TaHf2VC2 (Cm)

TaHf2VC2 was modelled from TaNb2VC2 (Cm; itself made from Nb2C by substitution) by replacing Nb by Hf.

We optimised the atoms and lattice with plane-wave PBE in GPAW, keeping the symmetry. We then ran r2SCAN (VASP) on the result. For comparison we relaxed it with the machine-learned potential PET-OMAD-S.

Computing times, on virtual CPUs of a shared server
Method | k-points | One run
PBE (GPAW) | 12×8×12 | 4.5 min on 8 CPUs
r2SCAN (VASP) | 12×8×12 | not given
PET-OMAD-S | n/a | under 1 s on 1 CPU
One run is the wall time to compute the 6-atom cell from scratch, at fixed geometry with those k-points, plus any analysis of its bands, orbitals and charges, which differs between methods.

The density of states is a broadened average over interpolated bands, and can be 20% or more from the value at the Fermi level itself. The formation energy's elemental references include diamond-cubic C.

The crystal is monoclinic (Cm). Its primitive cell in extended XYZ format, in Å:
6
Lattice="0 -3.2001 0 -2.229 0 4.9013 -5.4486 1.6001 -0.2051" pbc="T T T"
C -2.316 0 4.878
C -1.19 -1.6 2.405
V -1.411 -1.6 0.332
Hf -5.057 -1.6 1.942
Hf -6.108 0 4.429
Ta -2.616 0 2.758

Property | PBE | PET-OMAD-S | r2SCAN
Formation energy (eV/atom) | −0.539 | −0.590 | n/a
Volume per atom (Å³) | 14.49 | 13.98 | n/a
Bulk modulus (GPa) | n/a | 171 | n/a
Density of states at E_F (states/eV per atom) | 0.65 | n/a | 0.56

It has no band gap in PBE, and the states at the Fermi level are mainly V d and Hf d.

At 0 K, PET-OMAD-S finds no imaginary vibration in a supercell of 24 atoms.